Relaxed structures: SiO2

The amount of N in SiO2 was varied, by putting it in place of one O atom in cells of 24, 12 and 6 atoms. In each cell the atoms and the lattice relaxed.

N substituting for O in SiO2 (P42/mnm), 6.25% N, spin-polarized, relaxed in PBE (GPAW):
{"group": "Imm2", "cell": {"a": 6.022, "b": 10.862, "c": 6.024}, "sites": [["N", "2a", 0, 0, 0.6968], ["O", "2a", 0, 0, 0.3027], ["O", "2b", 0, 0.5, 0.3071], ["O", "2b", 0, 0.5, 0.693], ["O", "4d", 0, 0.2504, 0.3065], ["O", "4d", 0, 0.2515, 0.6932], ["O", "8e", 0.193, 0.3754, 0.9998], ["O", "8e", 0.194, 0.126, 0.0012], ["Si", "2a", 0, 0, 0.0018], ["Si", "2b", 0, 0.5, 0.999], ["Si", "4d", 0, 0.126, 0.4984], ["Si", "4d", 0, 0.2498, 0.9991], ["Si", "4d", 0, 0.3751, 0.5005]]}

N substituting for O in SiO2 (P42/mnm), 12.5% N, spin-polarized, relaxed in PBE (GPAW):
12
Lattice="4.2666 0.003 2.7268 0.003 4.2666 2.7268 -4.2666 -0.003 2.7268" pbc="T T T"
O -0.822 0.831 1.378
Si -4.251 0.012 2.727
O -2.974 1.29 2.727
O 1.308 1.308 2.727
N -1.288 2.975 2.727
O -0.822 0.831 4.076
Si -2.136 2.127 4.097
Si 2.13 2.13 4.083
O 0.834 3.445 4.104
O -1.313 2.95 5.454
Si -0.015 4.249 5.454
O 0.834 3.445 6.803

N substituting for O in SiO2 (P42/mnm), 25% N, spin-polarized, relaxed in PBE (GPAW):
6
Lattice="0 0 2.7523 4.2817 0.0098 0 0.0098 4.2817 0" pbc="T T T"
Si 0.002 0.002 0
O 1.295 1.295 0
N 2.985 2.985 0
O 3.459 0.85 1.376
Si 2.136 2.136 1.376
O 0.85 3.459 1.376
